Relaxed structures: Y2CuAl3

In Y2CuAl3, every Y atom was replaced by Sc, La or Lu. Each began in the structure of Y2CuAl3, and the atoms and the lattice relaxed within its symmetry.

Y2CuAl3 (Cm), relaxed in vdW-DF3-opt2 (Quantum ESPRESSO):
{"group": "Cm", "cell": {"a": 10.317, "b": 4.435, "c": 7.12, "beta": 132.66}, "sites": [["Al", "2a", 0.1254, 0.5, 0.8183], ["Al", "2a", 0.2896, 0, 0.5943], ["Al", "2a", 0.3132, 0, 0.027], ["Cu", "2a", 0.1314, 0.5, 0.4384], ["Y", "2a", 0.0001, 0, 0.0004], ["Y", "2a", 0.419, 0.5, 0.4193]]}

Y2CuAl3 (Cm), relaxed in HSE12s (our DFT code):
{"group": "Cm", "cell": {"a": 10.441, "b": 4.475, "c": 7.19, "beta": 132.78}, "sites": [["Al", "2a", 0.1253, 0.5, 0.8249], ["Al", "2a", 0.2915, 0, 0.5923], ["Al", "2a", 0.3099, 0, 0.023], ["Cu", "2a", 0.1312, 0.5, 0.4367], ["Y", "2a", 0.4246, 0.5, 0.4242], ["Y", "2a", 0.4963, 0.5, 0.9967]]}

Y2CuAl3 (Cm), relaxed in HSE06 (our DFT code):
{"group": "Cm", "cell": {"a": 10.415, "b": 4.471, "c": 7.18, "beta": 132.78}, "sites": [["Al", "2a", 0.1253, 0.5, 0.8219], ["Al", "2a", 0.291, 0, 0.5933], ["Al", "2a", 0.3112, 0, 0.0244], ["Cu", "2a", 0.1313, 0.5, 0.438], ["Y", "2a", 0.4233, 0.5, 0.423], ["Y", "2a", 0.4968, 0.5, 0.9971]]}

Y2CuAl3 (Cm), relaxed in rev-vdW-DF2 (CP2K):
{"group": "Cm", "cell": {"a": 10.38, "b": 4.458, "c": 7.16, "beta": 132.69}, "sites": [["Al", "2a", 0.1253, 0.5, 0.8215], ["Al", "2a", 0.2906, 0, 0.593], ["Al", "2a", 0.3117, 0, 0.0254], ["Cu", "2a", 0.1315, 0.5, 0.4381], ["Y", "2a", 0.4203, 0.5, 0.4202], ["Y", "2a", 0.4993, 0.5, 0.9996]]}

Sc2CuAl3 (Cm), relaxed in PBEsol (our DFT code):
{"group": "Cm", "cell": {"a": 9.797, "b": 4.367, "c": 6.297, "beta": 129.71}, "sites": [["Al", "2a", 0.128, 0.5, 0.8499], ["Al", "2a", 0.285, 0, 0.5477], ["Al", "2a", 0.3102, 0, 0.06], ["Cu", "2a", 0.1331, 0.5, 0.4159], ["Sc", "2a", 0.4497, 0.5, 0.4521], ["Sc", "2a", 0.4727, 0.5, 0.9722]]}

Sc2CuAl3 (Cm), relaxed in r2SCAN+SOC (our DFT code):
{"group": "Cm", "cell": {"a": 9.871, "b": 4.367, "c": 6.419, "beta": 130.18}, "sites": [["Al", "2a", 0.128, 0.5, 0.8422], ["Al", "2a", 0.2857, 0, 0.5559], ["Al", "2a", 0.3105, 0, 0.0546], ["Cu", "2a", 0.1329, 0.5, 0.4224], ["Sc", "2a", 0.4439, 0.5, 0.4458], ["Sc", "2a", 0.4778, 0.5, 0.9769]]}

Sc2CuAl3 (Cm), relaxed in HSE12s (our DFT code):
{"group": "Cm", "cell": {"a": 9.935, "b": 4.38, "c": 6.443, "beta": 130.17}, "sites": [["Al", "2a", 0.1278, 0.5, 0.8508], ["Al", "2a", 0.2869, 0, 0.5514], ["Al", "2a", 0.3085, 0, 0.055], ["Cu", "2a", 0.1323, 0.5, 0.416], ["Sc", "2a", 0.4488, 0.5, 0.4506], ["Sc", "2a", 0.4746, 0.5, 0.9741]]}

Sc2CuAl3 (Cm), relaxed in HSE06 (our DFT code):
{"group": "Cm", "cell": {"a": 9.925, "b": 4.373, "c": 6.439, "beta": 130.17}, "sites": [["Al", "2a", 0.128, 0.5, 0.8475], ["Al", "2a", 0.2863, 0, 0.548], ["Al", "2a", 0.3091, 0, 0.0591], ["Cu", "2a", 0.1326, 0.5, 0.4195], ["Sc", "2a", 0.449, 0.5, 0.4507], ["Sc", "2a", 0.4739, 0.5, 0.973]]}

Sc2CuAl3 (Cm), relaxed in rev-vdW-DF2 (CP2K):
{"group": "Cm", "cell": {"a": 9.875, "b": 4.396, "c": 6.36, "beta": 129.86}, "sites": [["Al", "2a", 0.1281, 0.5, 0.8552], ["Al", "2a", 0.2865, 0, 0.5472], ["Al", "2a", 0.3082, 0, 0.0576], ["Cu", "2a", 0.133, 0.5, 0.4128], ["Sc", "2a", 0.4516, 0.5, 0.4536], ["Sc", "2a", 0.4714, 0.5, 0.9714]]}

La2CuAl3 (Cm), relaxed in PBEsol (our DFT code):
{"group": "Cm", "cell": {"a": 10.566, "b": 4.609, "c": 7.412, "beta": 133.38}, "sites": [["Al", "2a", 0.1774, 0.5, 0.3864], ["Al", "2a", 0.305, 0, 0.988], ["Al", "2a", 0.3232, 0.5, 0.1991], ["Cu", "2a", 0.1755, 0, 0.5464], ["La", "2a", 0.002, 0, 0.9852], ["La", "2a", 0.498, 0, 0.5972]]}

La2CuAl3 (Cm), relaxed in vdW-DF3-opt2 (Quantum ESPRESSO):
{"group": "Cm", "cell": {"a": 10.642, "b": 4.628, "c": 7.519, "beta": 133.71}, "sites": [["Al", "2a", 0.1801, 0.5, 0.3878], ["Al", "2a", 0.3036, 0, 0.9896], ["Al", "2a", 0.3189, 0.5, 0.1947], ["Cu", "2a", 0.1794, 0, 0.5502], ["La", "2a", 0.0004, 0, 0.9871], ["La", "2a", 0.4987, 0, 0.5927]]}

La2CuAl3 (Cm), relaxed in r2SCAN+SOC (our DFT code):
{"group": "Cm", "cell": {"a": 10.693, "b": 4.664, "c": 7.523, "beta": 133.5}, "sites": [["Al", "2a", 0.1792, 0.5, 0.3864], ["Al", "2a", 0.3051, 0, 0.9914], ["Al", "2a", 0.3193, 0.5, 0.1951], ["Cu", "2a", 0.1777, 0, 0.5491], ["La", "2a", 0.001, 0, 0.9892], ["La", "2a", 0.4987, 0, 0.5909]]}

La2CuAl3 (Cm), relaxed in HSE12s (our DFT code):
{"group": "Cm", "cell": {"a": 10.75, "b": 4.687, "c": 7.646, "beta": 133.94}, "sites": [["Al", "2a", 0.1841, 0.5, 0.3886], ["Al", "2a", 0.3045, 0, 0.9964], ["Al", "2a", 0.3115, 0.5, 0.1876], ["Cu", "2a", 0.1821, 0, 0.5531], ["La", "2a", 0.4989, 0.5, 0.9931], ["La", "2a", 0.4998, 0, 0.5834]]}

La2CuAl3 (Cm), relaxed in HSE06 (our DFT code):
{"group": "Cm", "cell": {"a": 10.721, "b": 4.68, "c": 7.606, "beta": 133.87}, "sites": [["Al", "2a", 0.1827, 0.5, 0.3882], ["Al", "2a", 0.3043, 0, 0.9942], ["Al", "2a", 0.3142, 0.5, 0.1901], ["Cu", "2a", 0.1808, 0, 0.5518], ["La", "2a", 0.4994, 0.5, 0.9929], ["La", "2a", 0.4996, 0, 0.585]]}

La2CuAl3 (Cm), relaxed in rev-vdW-DF2 (CP2K):
{"group": "Cm", "cell": {"a": 10.748, "b": 4.658, "c": 7.628, "beta": 133.91}, "sites": [["Al", "2a", 0.1832, 0.5, 0.3897], ["Al", "2a", 0.3026, 0, 0.9915], ["Al", "2a", 0.3141, 0.5, 0.1901], ["Cu", "2a", 0.1825, 0, 0.5532], ["La", "2a", 0.4993, 0, 0.5889], ["La", "2a", 0.4993, 0.5, 0.9889]]}

Lu2CuAl3 (Cm), relaxed in PBEsol (our DFT code):
{"group": "Cm", "cell": {"a": 10.066, "b": 4.375, "c": 6.792, "beta": 131.46}, "sites": [["Al", "2a", 0.1266, 0.5, 0.8225], ["Al", "2a", 0.2877, 0, 0.585], ["Al", "2a", 0.3137, 0, 0.0364], ["Cu", "2a", 0.1319, 0.5, 0.4339], ["Lu", "2a", 0.4237, 0.5, 0.4247], ["Lu", "2a", 0.4953, 0.5, 0.9951]]}

Lu2CuAl3 (Cm), relaxed in r2SCAN+SOC (our DFT code):
{"group": "Cm", "cell": {"a": 10.131, "b": 4.384, "c": 6.859, "beta": 131.67}, "sites": [["Al", "2a", 0.1266, 0.5, 0.8227], ["Al", "2a", 0.2882, 0, 0.5866], ["Al", "2a", 0.3129, 0, 0.0339], ["Cu", "2a", 0.1315, 0.5, 0.4342], ["Lu", "2a", 0.4231, 0.5, 0.424], ["Lu", "2a", 0.4964, 0.5, 0.9963]]}

Lu2CuAl3 (Cm), relaxed in HSE12s (our DFT code):
{"group": "Cm", "cell": {"a": 10.277, "b": 4.426, "c": 6.978, "beta": 132.05}, "sites": [["Al", "2a", 0.1259, 0.5, 0.827], ["Al", "2a", 0.2903, 0, 0.5881], ["Al", "2a", 0.3108, 0, 0.0282], ["Cu", "2a", 0.1313, 0.5, 0.4339], ["Lu", "2a", 0.4247, 0.5, 0.4248], ["Lu", "2a", 0.4958, 0.5, 0.9958]]}

Lu2CuAl3 (Cm), relaxed in HSE06 (our DFT code):
{"group": "Cm", "cell": {"a": 10.24, "b": 4.418, "c": 6.954, "beta": 131.98}, "sites": [["Al", "2a", 0.126, 0.5, 0.8246], ["Al", "2a", 0.2898, 0, 0.5884], ["Al", "2a", 0.3118, 0, 0.03], ["Cu", "2a", 0.1314, 0.5, 0.4347], ["Lu", "2a", 0.4239, 0.5, 0.4242], ["Lu", "2a", 0.4958, 0.5, 0.9958]]}

Lu2CuAl3 (Cm), relaxed in rev-vdW-DF2 (CP2K):
{"group": "Cm", "cell": {"a": 10.144, "b": 4.415, "c": 6.805, "beta": 131.38}, "sites": [["Al", "2a", 0.1266, 0.5, 0.83], ["Al", "2a", 0.2894, 0, 0.5813], ["Al", "2a", 0.3107, 0, 0.0343], ["Cu", "2a", 0.1319, 0.5, 0.431], ["Lu", "2a", 0.428, 0.5, 0.4287], ["Lu", "2a", 0.4922, 0.5, 0.9925]]}

Sc2CuAl3 (Cm), held on the lattice of Y2CuAl3, relaxed in r2SCAN (our DFT code):
{"group": "Cm", "cell": {"a": 10.378, "b": 4.455, "c": 7.176, "beta": 132.83}, "sites": [["Al", "2a", 0.1265, 0.5, 0.8225], ["Al", "2a", 0.2855, 0, 0.5771], ["Al", "2a", 0.3167, 0, 0.0432], ["Cu", "2a", 0.1342, 0.5, 0.4456], ["Sc", "2a", 0.4264, 0.5, 0.4252], ["Sc", "2a", 0.4894, 0.5, 0.9842]]}

Sc2CuAl3 (Cm), held on the lattice of Y2CuAl3, relaxed in PBEsol (our DFT code):
{"group": "Cm", "cell": {"a": 10.28, "b": 4.428, "c": 7.092, "beta": 132.63}, "sites": [["Al", "2a", 0.1264, 0.5, 0.8209], ["Al", "2a", 0.2847, 0, 0.5762], ["Al", "2a", 0.3179, 0, 0.0457], ["Cu", "2a", 0.1349, 0.5, 0.4458], ["Sc", "2a", 0.4249, 0.5, 0.4242], ["Sc", "2a", 0.4901, 0.5, 0.985]]}

Sc2CuAl3 (Cm), held on the lattice of Y2CuAl3, relaxed in r2SCAN+SOC (our DFT code):
{"group": "Cm", "cell": {"a": 10.379, "b": 4.455, "c": 7.175, "beta": 132.82}, "sites": [["Al", "2a", 0.1265, 0.5, 0.8225], ["Al", "2a", 0.2855, 0, 0.5769], ["Al", "2a", 0.3167, 0, 0.0433], ["Cu", "2a", 0.1342, 0.5, 0.4457], ["Sc", "2a", 0.4265, 0.5, 0.4253], ["Sc", "2a", 0.4893, 0.5, 0.9841]]}

Sc2CuAl3 (Cm), held on the lattice of Y2CuAl3, relaxed in HSE12s (our DFT code):
{"group": "Cm", "cell": {"a": 10.444, "b": 4.475, "c": 7.193, "beta": 132.79}, "sites": [["Al", "2a", 0.1263, 0.5, 0.8316], ["Al", "2a", 0.2875, 0, 0.5741], ["Al", "2a", 0.3131, 0, 0.0406], ["Cu", "2a", 0.1337, 0.5, 0.4385], ["Sc", "2a", 0.4303, 0.5, 0.429], ["Sc", "2a", 0.4879, 0.5, 0.9841]]}

Sc2CuAl3 (Cm), held on the lattice of Y2CuAl3, relaxed in HSE06 (our DFT code):
{"group": "Cm", "cell": {"a": 10.416, "b": 4.471, "c": 7.182, "beta": 132.78}, "sites": [["Al", "2a", 0.1265, 0.5, 0.8276], ["Al", "2a", 0.287, 0, 0.5745], ["Al", "2a", 0.3141, 0, 0.0427], ["Cu", "2a", 0.1341, 0.5, 0.4417], ["Sc", "2a", 0.4297, 0.5, 0.4281], ["Sc", "2a", 0.4874, 0.5, 0.9833]]}

Sc2CuAl3 (Cm), held on the lattice of Y2CuAl3, relaxed in rev-vdW-DF2 (CP2K):
{"group": "Cm", "cell": {"a": 10.381, "b": 4.458, "c": 7.161, "beta": 132.69}, "sites": [["Al", "2a", 0.1266, 0.5, 0.8282], ["Al", "2a", 0.2862, 0, 0.5701], ["Al", "2a", 0.3151, 0, 0.0456], ["Cu", "2a", 0.1343, 0.5, 0.4435], ["Sc", "2a", 0.4295, 0.5, 0.4282], ["Sc", "2a", 0.4871, 0.5, 0.9822]]}
